Relaxed structures: CV2

In CV2, a fraction x of the C atoms was replaced by B. Every composition used one cell of 9 atoms with 3 of these sites, and the atoms and the lattice relaxed.

CV2 (P-3m1), relaxed in r2SCAN-L (VASP):
{"group": "P-3m1", "cell": {"a": 2.884, "c": 4.511}, "sites": [["C", "1a", 0, 0, 0], ["V", "2d", "1/3", "2/3", 0.2554]]}

BC2V6 (R-3), relaxed in PBEsol (Quantum ESPRESSO):
{"group": "R-3", "cell": {"a": 4.979, "c": 13.518}, "sites": [["B", "3a", 0, 0, 0], ["C", "6c", 0, 0, 0.3333], ["V", "18f", 0.0001, 0.3406, 0.914]]}

BC2V6 (R-3), relaxed in r2SCAN-L (VASP):
{"group": "R-3", "cell": {"a": 5.025, "c": 13.628}, "sites": [["B", "3a", 0, 0, 0], ["C", "6c", 0, 0, 0.3333], ["V", "18f", 0.0001, 0.6602, 0.9135]]}

B2CV6 (R-3), unstable to distortion according to a learned potential, relaxed in PBEsol (Quantum ESPRESSO):
{"group": "R-3", "cell": {"a": 5.008, "c": 13.569}, "sites": [["B", "6c", 0, 0, 0.1667], ["C", "3b", 0, 0, 0.5], ["V", "18f", 0.0002, 0.3255, 0.5881]]}

B2CV6 (R-3), unstable to distortion according to a learned potential, relaxed in r2SCAN-L (VASP):
{"group": "R-3", "cell": {"a": 5.056, "c": 13.678}, "sites": [["B", "6c", 0, 0, 0.1667], ["C", "3b", 0, 0, 0.5], ["V", "18f", 0.0002, 0.3262, 0.5883]]}

BV2 (P-3m1), relaxed in r2SCAN (VASP):
{"group": "P-3m1", "cell": {"a": 2.934, "c": 4.561}, "sites": [["B", "1a", 0, 0, 0], ["V", "2d", "1/3", "2/3", 0.7276]]}

BV2 (P-3m1), relaxed in PBEsol (Quantum ESPRESSO):
{"group": "P-3m1", "cell": {"a": 2.908, "c": 4.536}, "sites": [["B", "1a", 0, 0, 0], ["V", "2d", "1/3", "2/3", 0.2728]]}

BV2 (P-3m1), relaxed in r2SCAN-L (VASP):
{"group": "P-3m1", "cell": {"a": 2.936, "c": 4.578}, "sites": [["B", "1a", 0, 0, 0], ["V", "2d", "1/3", "2/3", 0.7277]]}
